Relaxed structures: ZrTiSi2

One point defect at a time was put into ZrTiSi2: Zr-on-Ti antisite; Zr vacancy. The perfect cell has 32 atoms. Its lattice was held, and the atoms relaxed.

A neutral Zr-on-Ti antisite in ZrTiSi2 (Pmc21), 32-atom cell, relaxed in PBEsol:
32
Lattice="0 5.1369 -6.7369 0 -5.1369 -6.7369 -7.3988 5.1369 0" pbc="T T T"
Ti 0 -0.639 -12.283
Zr -1.849 1.949 -11.295
Si -1.88 -0.553 -10.436
Si -5.519 4.583 -10.436
Si 0 -2.007 -9.834
Si -3.688 3.147 -9.814
Ti -3.691 0.636 -8.913
Zr 0 0.647 -8.924
Ti -3.708 5.773 -8.913
Zr -1.854 -1.945 -7.926
Zr -5.545 3.192 -7.926
Zr -1.849 3.198 -7.911
Si -5.552 0.532 -7.031
Si -1.876 0.526 -6.99
Si -5.523 5.663 -6.99
Si -1.847 5.669 -7.031
Si 0 -3.151 -6.458
Si -3.707 1.984 -6.451
Si -3.692 7.121 -6.451
Si 0 1.99 -6.42
Ti -3.7 -0.647 -5.551
Ti -3.698 4.49 -5.551
Ti 0 -0.634 -5.544
Zr -5.55 1.949 -4.558
Zr -1.866 1.938 -4.547
Zr -5.533 7.075 -4.547
Si -1.86 -0.524 -3.66
Si -5.539 4.613 -3.66
Si 0 -1.924 -3.101
Si -3.711 3.147 -3.077
Ti 0 0.645 -2.181
Zr -5.55 3.198 -1.174
